Relaxed structures: In3Ga2AlSb6

In In3Ga2AlSb6, every Sb atom was replaced by P or As. Each began in the structure of In3Ga2AlSb6, and the atoms and the lattice relaxed within its symmetry.

In3Ga2AlSb6 (Cm), relaxed in r2SCAN (VASP):
{"group": "Cm", "cell": {"a": 19.556, "b": 4.497, "c": 8.992, "beta": 103.34}, "sites": [["Al", "2a", 0.1694, 0.5, 0.3309], ["Ga", "2a", 0.1676, 0.5, 0.8386], ["Ga", "2a", 0.3295, 0, 0.165], ["In", "2a", 0.0001, 0, 0.0047], ["In", "2a", 0.0029, 0, 0.496], ["In", "2a", 0.3301, 0, 0.6651], ["Sb", "2a", 0.0886, 0.5, 0.0463], ["Sb", "2a", 0.0929, 0.5, 0.5452], ["Sb", "2a", 0.2461, 0, 0.8828], ["Sb", "2a", 0.2471, 0, 0.3635], ["Sb", "2a", 0.4082, 0.5, 0.2048], ["Sb", "2a", 0.4175, 0.5, 0.707]]}

In3Ga2AlSb6 (Cm), relaxed in PBEsol (VASP):
{"group": "Cm", "cell": {"a": 19.443, "b": 4.485, "c": 8.959, "beta": 103.35}, "sites": [["Al", "2a", 0.3307, 0, 0.6688], ["Ga", "2a", 0.1701, 0.5, 0.8352], ["Ga", "2a", 0.3323, 0, 0.1612], ["In", "2a", 0.1701, 0.5, 0.3349], ["In", "2a", 0.497, 0.5, 0.5041], ["In", "2a", 0.4999, 0.5, 0.9953], ["Sb", "2a", 0.0827, 0, 0.2931], ["Sb", "2a", 0.0916, 0, 0.7952], ["Sb", "2a", 0.2528, 0.5, 0.6366], ["Sb", "2a", 0.254, 0.5, 0.1171], ["Sb", "2a", 0.4073, 0, 0.4541], ["Sb", "2a", 0.4116, 0, 0.9542]]}

In3Ga2AlSb6 (Cm), relaxed in LDA (CP2K):
{"group": "Cm", "cell": {"a": 19.272, "b": 4.442, "c": 8.875, "beta": 103.34}, "sites": [["Al", "2a", 0.1694, 0.5, 0.3312], ["Ga", "2a", 0.1676, 0.5, 0.8383], ["Ga", "2a", 0.3297, 0, 0.1646], ["In", "2a", 0.0002, 0, 0.0052], ["In", "2a", 0.0029, 0, 0.4957], ["In", "2a", 0.3301, 0, 0.6651], ["Sb", "2a", 0.0886, 0.5, 0.0464], ["Sb", "2a", 0.0927, 0.5, 0.5452], ["Sb", "2a", 0.246, 0, 0.8826], ["Sb", "2a", 0.2471, 0, 0.3635], ["Sb", "2a", 0.4082, 0.5, 0.2048], ["Sb", "2a", 0.4175, 0.5, 0.7073]]}

In3Ga2AlP6 (Cm), relaxed in r2SCAN (VASP):
{"group": "Cm", "cell": {"a": 17.543, "b": 4.008, "c": 8.03, "beta": 103.28}, "sites": [["Al", "2a", 0.1699, 0.5, 0.3306], ["Ga", "2a", 0.1678, 0.5, 0.8396], ["Ga", "2a", 0.3284, 0, 0.1647], ["In", "2a", 0.0004, 0, 0.0057], ["In", "2a", 0.0036, 0, 0.4955], ["In", "2a", 0.3291, 0, 0.6642], ["P", "2a", 0.0904, 0.5, 0.0486], ["P", "2a", 0.0954, 0.5, 0.5453], ["P", "2a", 0.2452, 0, 0.8844], ["P", "2a", 0.2456, 0, 0.3606], ["P", "2a", 0.4065, 0.5, 0.2042], ["P", "2a", 0.4176, 0.5, 0.7067]]}

In3Ga2AlP6 (Cm), relaxed in PBEsol (VASP):
{"group": "Cm", "cell": {"a": 17.469, "b": 3.998, "c": 8.011, "beta": 103.32}, "sites": [["Al", "2a", 0.1699, 0.5, 0.3308], ["Ga", "2a", 0.1678, 0.5, 0.8395], ["Ga", "2a", 0.3286, 0, 0.1644], ["In", "2a", 0.0003, 0, 0.0058], ["In", "2a", 0.0036, 0, 0.4955], ["In", "2a", 0.329, 0, 0.6643], ["P", "2a", 0.0903, 0.5, 0.048], ["P", "2a", 0.0952, 0.5, 0.5459], ["P", "2a", 0.2452, 0, 0.8843], ["P", "2a", 0.246, 0, 0.3606], ["P", "2a", 0.4066, 0.5, 0.2043], ["P", "2a", 0.4175, 0.5, 0.7067]]}

In3Ga2AlP6 (Cm), relaxed in LDA (CP2K):
{"group": "Cm", "cell": {"a": 17.357, "b": 3.971, "c": 7.958, "beta": 103.32}, "sites": [["Al", "2a", 0.1699, 0.5, 0.331], ["Ga", "2a", 0.1677, 0.5, 0.8394], ["Ga", "2a", 0.3286, 0, 0.1644], ["In", "2a", 0.0004, 0, 0.006], ["In", "2a", 0.0035, 0, 0.4953], ["In", "2a", 0.3291, 0, 0.6642], ["P", "2a", 0.0905, 0.5, 0.0486], ["P", "2a", 0.0953, 0.5, 0.5456], ["P", "2a", 0.2452, 0, 0.8842], ["P", "2a", 0.2458, 0, 0.3605], ["P", "2a", 0.4065, 0.5, 0.2041], ["P", "2a", 0.4177, 0.5, 0.7068]]}

In3Ga2AlAs6 (Cm), relaxed in r2SCAN (VASP):
{"group": "Cm", "cell": {"a": 18.153, "b": 4.164, "c": 8.331, "beta": 103.31}, "sites": [["Al", "2a", 0.1699, 0.5, 0.3308], ["As", "2a", 0.0899, 0.5, 0.0486], ["As", "2a", 0.0948, 0.5, 0.5449], ["As", "2a", 0.2454, 0, 0.8836], ["As", "2a", 0.2458, 0, 0.3614], ["As", "2a", 0.407, 0.5, 0.2045], ["As", "2a", 0.4177, 0.5, 0.7068], ["Ga", "2a", 0.1675, 0.5, 0.8394], ["Ga", "2a", 0.3287, 0, 0.1646], ["In", "2a", 0.0003, 0, 0.0056], ["In", "2a", 0.0036, 0, 0.4956], ["In", "2a", 0.3295, 0, 0.6642]]}

In3Ga2AlAs6 (Cm), relaxed in PBEsol (VASP):
{"group": "Cm", "cell": {"a": 18.093, "b": 4.161, "c": 8.323, "beta": 103.33}, "sites": [["Al", "2a", 0.1698, 0.5, 0.331], ["As", "2a", 0.0898, 0.5, 0.0479], ["As", "2a", 0.0945, 0.5, 0.5453], ["As", "2a", 0.2455, 0, 0.8835], ["As", "2a", 0.2461, 0, 0.3617], ["As", "2a", 0.407, 0.5, 0.2045], ["As", "2a", 0.4177, 0.5, 0.7069], ["Ga", "2a", 0.1676, 0.5, 0.8391], ["Ga", "2a", 0.3288, 0, 0.1646], ["In", "2a", 0.0003, 0, 0.0057], ["In", "2a", 0.0035, 0, 0.4954], ["In", "2a", 0.3295, 0, 0.6644]]}

In3Ga2AlAs6 (Cm), relaxed in LDA (CP2K):
{"group": "Cm", "cell": {"a": 17.962, "b": 4.13, "c": 8.261, "beta": 103.34}, "sites": [["Al", "2a", 0.1697, 0.5, 0.331], ["As", "2a", 0.0899, 0.5, 0.0483], ["As", "2a", 0.0946, 0.5, 0.5451], ["As", "2a", 0.2455, 0, 0.8836], ["As", "2a", 0.2457, 0, 0.3615], ["As", "2a", 0.407, 0.5, 0.2046], ["As", "2a", 0.4177, 0.5, 0.7068], ["Ga", "2a", 0.1677, 0.5, 0.8391], ["Ga", "2a", 0.3288, 0, 0.1648], ["In", "2a", 0.0003, 0, 0.0058], ["In", "2a", 0.0035, 0, 0.4954], ["In", "2a", 0.3295, 0, 0.6642]]}

In3Ga2AlAs6 (Cm), held on the lattice of In3Ga2AlSb6, relaxed in r2SCAN (VASP):
{"group": "Cm", "cell": {"a": 19.552, "b": 4.496, "c": 8.991, "beta": 103.33}, "sites": [["Al", "2a", 0.1686, 0.5, 0.3296], ["As", "2a", 0.0895, 0.5, 0.0485], ["As", "2a", 0.0927, 0.5, 0.5425], ["As", "2a", 0.2455, 0, 0.3632], ["As", "2a", 0.2467, 0, 0.8829], ["As", "2a", 0.4083, 0.5, 0.2048], ["As", "2a", 0.4176, 0.5, 0.7077], ["Ga", "2a", 0.1684, 0.5, 0.8397], ["Ga", "2a", 0.3278, 0, 0.1653], ["In", "2a", 0.0006, 0, 0.0044], ["In", "2a", 0.003, 0, 0.4972], ["In", "2a", 0.3312, 0, 0.6641]]}

In3Ga2AlAs6 (Cm), held on the lattice of In3Ga2AlSb6, relaxed in PBEsol (VASP):
{"group": "Cm", "cell": {"a": 19.444, "b": 4.485, "c": 8.959, "beta": 103.35}, "sites": [["Al", "2a", 0.1686, 0.5, 0.3299], ["As", "2a", 0.0893, 0.5, 0.0477], ["As", "2a", 0.0925, 0.5, 0.5432], ["As", "2a", 0.2458, 0, 0.3634], ["As", "2a", 0.2467, 0, 0.8827], ["As", "2a", 0.4084, 0.5, 0.2048], ["As", "2a", 0.4175, 0.5, 0.7077], ["Ga", "2a", 0.1684, 0.5, 0.8395], ["Ga", "2a", 0.3282, 0, 0.1653], ["In", "2a", 0.0006, 0, 0.0043], ["In", "2a", 0.0029, 0, 0.4972], ["In", "2a", 0.3311, 0, 0.6642]]}

In3Ga2AlAs6 (Cm), held on the lattice of In3Ga2AlSb6, relaxed in LDA (CP2K):
{"group": "Cm", "cell": {"a": 19.272, "b": 4.442, "c": 8.875, "beta": 103.34}, "sites": [["Al", "2a", 0.1688, 0.5, 0.33], ["As", "2a", 0.0893, 0.5, 0.0476], ["As", "2a", 0.0924, 0.5, 0.5434], ["As", "2a", 0.2459, 0, 0.3634], ["As", "2a", 0.2466, 0, 0.8826], ["As", "2a", 0.4085, 0.5, 0.2048], ["As", "2a", 0.4175, 0.5, 0.7079], ["Ga", "2a", 0.1682, 0.5, 0.839], ["Ga", "2a", 0.3284, 0, 0.1651], ["In", "2a", 0.0007, 0, 0.0043], ["In", "2a", 0.0028, 0, 0.4974], ["In", "2a", 0.3311, 0, 0.6644]]}
